Relaxed structures: CsCl

One point defect at a time was put into CsCl: Cs vacancy; F interstitial. The perfect cell has 32 atoms. Its lattice was held, and the atoms relaxed.

A neutral F interstitial in CsCl (Pm-3m), 32-atom cell, spin-polarized, relaxed in PBEsol (Quantum ESPRESSO):
{"group": "Fmm2", "cell": {"a": 16.253, "b": 16.253, "c": 16.253}, "sites": [["Cl", "8c", 0, 0.1241, 0.5019], ["Cl", "8c", 0, 0.1251, 0.7527], ["Cl", "8c", 0, 0.1251, 0.2512], ["Cl", "8c", 0, 0.1504, 0.0017], ["Cl", "16e", 0.2493, 0.1251, 0.0019], ["Cl", "16e", 0.25, 0.1243, 0.7519], ["Cs", "8d", 0.1251, 0, 0.627], ["Cs", "8d", 0.1251, 0, 0.3768], ["Cs", "8d", 0.1252, 0, 0.8767], ["Cs", "8d", 0.1253, 0, 0.1272], ["Cs", "16e", 0.1273, 0.2468, 0.6292], ["Cs", "16e", 0.1273, 0.2467, 0.3746], ["F", "4a", 0, 0, 0.0021]]}
